Relaxed structures: TiO2

In TiO2, a fraction x of the Ti atoms was replaced by Ge. Every composition used one cell of 12 atoms with 4 of these sites, and the atoms and the lattice relaxed.

Ti3GeO8 (Imm2), relaxed in LDA (GPAW):
{"group": "Imm2", "cell": {"a": 3.738, "b": 8.543, "c": 8.477}, "sites": [["Ge", "2a", 0, 0, 0.6947], ["O", "2b", 0, 0.5, 0.1508], ["O", "2b", 0, 0.5, 0.849], ["O", "4d", 0, 0.147, 0.5106], ["O", "4d", 0, 0.1566, 0.8383], ["O", "4d", 0, 0.1637, 0.1644], ["Ti", "2a", 0, 0, 0.2911], ["Ti", "4d", 0, 0.2891, 0.994]]}

TiGeO4 (Immm), relaxed in LDA (GPAW):
{"group": "Immm", "cell": {"a": 3.711, "b": 8.33, "c": 8.597}, "sites": [["Ge", "4g", 0, 0.3034, 0], ["O", "4h", 0, 0.1519, 0.5], ["O", "4j", 0, 0.5, 0.1431], ["O", "8l", 0, 0.1652, 0.1587], ["Ti", "4i", 0, 0, 0.2828]]}

TiGe3O8 (Imm2), unstable to distortion according to a learned potential, relaxed in LDA (GPAW):
{"group": "Imm2", "cell": {"a": 3.708, "b": 8.279, "c": 8.467}, "sites": [["Ge", "2a", 0, 0, 0.2912], ["Ge", "4d", 0, 0.298, 0.0036], ["O", "2b", 0, 0.5, 0.1419], ["O", "2b", 0, 0.5, 0.8522], ["O", "4d", 0, 0.1494, 0.4889], ["O", "4d", 0, 0.164, 0.8407], ["O", "4d", 0, 0.1687, 0.1662], ["Ti", "2a", 0, 0, 0.7159]]}

GeO2 (I4/mmm), relaxed in LDA (GPAW):
{"group": "I4/mmm", "cell": {"a": 10.023, "c": 2.998}, "sites": [["Ge", "8i", 0, 0.2402, 0], ["O", "8h", 0.146, 0.146, 0], ["O", "8j", 0, 0.3338, 0.5]]}
